Crystal record: NdFe5Ga7 (Imm2)

The starting structure is Materials Project mp-1220507.

VASP relaxed the atoms and the lattice in PBE, with PBE PAW potentials (Fe_pv, Ga_d, Nd_3), a 520 eV cutoff, Gaussian smearing of 0.1 eV and 6×6×6 k-points along the computed cell's own vectors. The spins are collinear and spin–orbit coupling is left out, so no moment has an orbital part. An atom's moment is the part within a sphere round it, so the atoms' moments needn't add up to the cell's. In a test, such moments on V to Ni lay typically 0.2 to 0.4 μB from measured ordered moments. In a test, a search of spin orders like the one below ended with antiparallel spins for three in four known antiferromagnets, and with parallel ones for seven in eight ferromagnets.

Computing times, on virtual CPUs of a shared server
Method | k-points | Work | Runs | Total CPU time
PBE (VASP) | 6×6×6 | 1 cell of 13 atoms, relaxed | 6 | 12 h
A total includes any relaxation, mostly from another method's geometry, and further runs for band edges, spin states, other properties or references, whose cells and meshes can differ.

The 4f electrons of Nd are frozen in the core, as in Nd³⁺, so no computed moment includes theirs. By Hund's rules the free ion has 3.27 μB, from spin and orbit together, and a crystal's field can lower that. The PBE formation energy is against the pure elements, each relaxed by the same method, and has no fitted corrections. In a test on known compounds, such values lay typically 0.05 eV per atom from measured enthalpies, and over 0.18 in one case of ten. It doesn't show whether the crystal is stable against other compounds.

Net spin moment of the 13-atom cell, without the 4f electrons of Nd: PBE gives 9.58 μB
Formation energy: PBE gives −0.275 eV/atom
Volume: PBE gives 14.92 Å³ per atom

In PBE the state given has parallel spins, and no gap or one of under 0.1 eV. Its spins started with sizes of 3 μB on Fe. The crystal was first relaxed from a start with parallel spins, and two other patterns of signs were then tried at that geometry. The first state is the one given. The nearest other had antiparallel spins that cancel, and lay 6 meV per atom of Fe above it. So small a difference leaves the true order open. The relaxation kept the symmetry of the atoms and their starting spins. Any distortions of under 0.02 Å were then averaged out.

The crystal is orthorhombic, Imm2 (No. 44), with a = 5.073 Å, b = 8.752 Å, c = 8.738 Å. These and the sites are of the conventional cell, and the computed one has 13 atoms.

Element | Site | Position | Spin moment in PBE, without the 4f electrons of Nd (μB)
Fe | 8e | 0.2469, 0.2501, 0.2490 | 1.94
Fe | 2b | 1/2, 0, 0.2418 | 2.37
Ga | 2a | 0, 0, 0.6586 | −0.03
Ga | 2a | 0, 0, 0.3366 | −0.04
Ga | 4d | 0, 0.3420, 0.9911 | −0.05
Ga | 4d | 0, 0.2916, 0.5064 | −0.05
Ga | 2b | 0, 1/2, 0.2685 | −0.05
Nd | 2a | 0, 0, 0.0035 | −0.08